Relaxed structures: Mg2CdZnS4

Superlattices of Mg2CdZnS4 and Mg2CdZnSe4 were built with (001) interfaces. Each has n planes of S and then n of Se, and n was varied. Indices refer to the conventional cell of the ordered crystal (C2/m). Each stands free: its atoms and lattice relaxed, so the two kinds of layer share one in-plane lattice. The two pure crystals are given unstrained, in the same structure.

Mg2CdZnS4 (C2/m), relaxed in r2SCAN (VASP):
{"group": "C2/m", "cell": {"a": 12.254, "b": 3.703, "c": 6.435, "beta": 100.17}, "sites": [["Cd", "2a", 0, 0, 0], ["Mg", "4i", 0.2466, 0.5, 0.2506], ["S", "4i", 0.1234, 0, 0.3856], ["S", "4i", 0.1302, 0.5, 0.8644], ["Zn", "2d", 0, 0.5, 0.5]]}

Mg2CdZnSe2S2 (C2/m), 2 + 2 superlattice, unstable to distortion according to a learned potential, relaxed in PBEsol (VASP):
{"group": "C2/m", "cell": {"a": 12.491, "b": 3.762, "c": 6.581, "beta": 99.79}, "sites": [["Cd", "2a", 0, 0, 0], ["Mg", "4i", 0.2489, 0, 0.7681], ["S", "4i", 0.1297, 0.5, 0.8736], ["Se", "4i", 0.1219, 0, 0.3875], ["Zn", "2d", 0, 0.5, 0.5]]}

Mg2CdZnSe2S2 (Cm), 4 + 4 superlattice, unstable to distortion according to a learned potential, relaxed in PBEsol (VASP):
{"group": "Cm", "cell": {"a": 12.48, "b": 3.78, "c": 13.115, "beta": 100.5}, "sites": [["Cd", "2a", 0.0014, 0, 0.0056], ["Cd", "2a", 0.4985, 0.5, 0.4942], ["Mg", "2a", 0.2436, 0.5, 0.6233], ["Mg", "2a", 0.2459, 0.5, 0.1259], ["Mg", "2a", 0.2505, 0, 0.8878], ["Mg", "2a", 0.2598, 0, 0.3629], ["S", "2a", 0.1225, 0, 0.1888], ["S", "2a", 0.1319, 0.5, 0.939], ["S", "2a", 0.3731, 0, 0.073], ["S", "2a", 0.3752, 0.5, 0.302], ["Se", "2a", 0.1223, 0, 0.6963], ["Se", "2a", 0.1254, 0.5, 0.4226], ["Se", "2a", 0.37, 0, 0.565], ["Se", "2a", 0.3797, 0.5, 0.8129], ["Zn", "2a", 0.0024, 0.5, 0.7576], ["Zn", "2a", 0.4978, 0, 0.2429]]}

Mg2CdZnSe4 (C2/m), unstable to distortion according to a learned potential, relaxed in r2SCAN (VASP):
{"group": "C2/m", "cell": {"a": 12.862, "b": 3.884, "c": 6.744, "beta": 100.23}, "sites": [["Cd", "2a", 0, 0, 0], ["Mg", "4i", 0.246, 0.5, 0.2498], ["Se", "4i", 0.1227, 0, 0.3847], ["Se", "4i", 0.1289, 0.5, 0.8638], ["Zn", "2d", 0, 0.5, 0.5]]}
